Relaxed structures: Nb2GaC

In Nb2GaC, every Ga atom was replaced by Si or Pb. Each began in the structure of Nb2GaC, and the atoms and the lattice relaxed within its symmetry.

Nb2GaC (P63/mmc), relaxed in revTPSS (VASP):
{"group": "P6_3/mmc", "cell": {"a": 3.135, "c": 13.511}, "sites": [["C", "2a", 0, 0, 0], ["Ga", "2c", "1/3", "2/3", 0.25], ["Nb", "4f", "1/3", "2/3", 0.5908]]}

Nb2GaC (P63/mmc), relaxed in OFR2 (VASP):
{"group": "P6_3/mmc", "cell": {"a": 3.131, "c": 13.441}, "sites": [["C", "2a", 0, 0, 0], ["Ga", "2c", "1/3", "2/3", 0.25], ["Nb", "4f", "1/3", "2/3", 0.5906]]}

Nb2PbC (P63/mmc), relaxed in r2SCAN (VASP):
{"group": "P6_3/mmc", "cell": {"a": 3.342, "c": 13.787}, "sites": [["C", "2a", 0, 0, 0], ["Nb", "4f", "1/3", "2/3", 0.5774], ["Pb", "2c", "1/3", "2/3", 0.25]]}

Nb2PbC (P63/mmc), relaxed in PBEsol (Quantum ESPRESSO):
{"group": "P6_3/mmc", "cell": {"a": 3.265, "c": 13.959}, "sites": [["C", "2a", 0, 0, 0], ["Nb", "4f", "1/3", "2/3", 0.5796], ["Pb", "2c", "1/3", "2/3", 0.25]]}

Nb2PbC (P63/mmc), relaxed in revTPSS (VASP):
{"group": "P6_3/mmc", "cell": {"a": 3.281, "c": 14.053}, "sites": [["C", "2a", 0, 0, 0], ["Nb", "4f", "1/3", "2/3", 0.5804], ["Pb", "2c", "1/3", "2/3", 0.25]]}

Nb2PbC (P63/mmc), relaxed in OFR2 (VASP):
{"group": "P6_3/mmc", "cell": {"a": 3.293, "c": 13.881}, "sites": [["C", "2a", 0, 0, 0], ["Nb", "4f", "1/3", "2/3", 0.5796], ["Pb", "2c", "1/3", "2/3", 0.25]]}

Nb2PbC (P63/mmc), held on the lattice of Nb2GaC, relaxed in r2SCAN (VASP):
{"group": "P6_3/mmc", "cell": {"a": 3.139, "c": 13.534}, "sites": [["C", "2a", 0, 0, 0], ["Nb", "4f", "1/3", "2/3", 0.5832], ["Pb", "2c", "1/3", "2/3", 0.25]]}

Nb2PbC (P63/mmc), held on the lattice of Nb2GaC, relaxed in PBEsol (Quantum ESPRESSO):
{"group": "P6_3/mmc", "cell": {"a": 3.118, "c": 13.446}, "sites": [["C", "2a", 0, 0, 0], ["Nb", "4f", "1/3", "2/3", 0.5836], ["Pb", "2c", "1/3", "2/3", 0.25]]}

Nb2PbC (P63/mmc), held on the lattice of Nb2GaC, relaxed in OFR2 (VASP):
{"group": "P6_3/mmc", "cell": {"a": 3.131, "c": 13.441}, "sites": [["C", "2a", 0, 0, 0], ["Nb", "4f", "1/3", "2/3", 0.5838], ["Pb", "2c", "1/3", "2/3", 0.25]]}
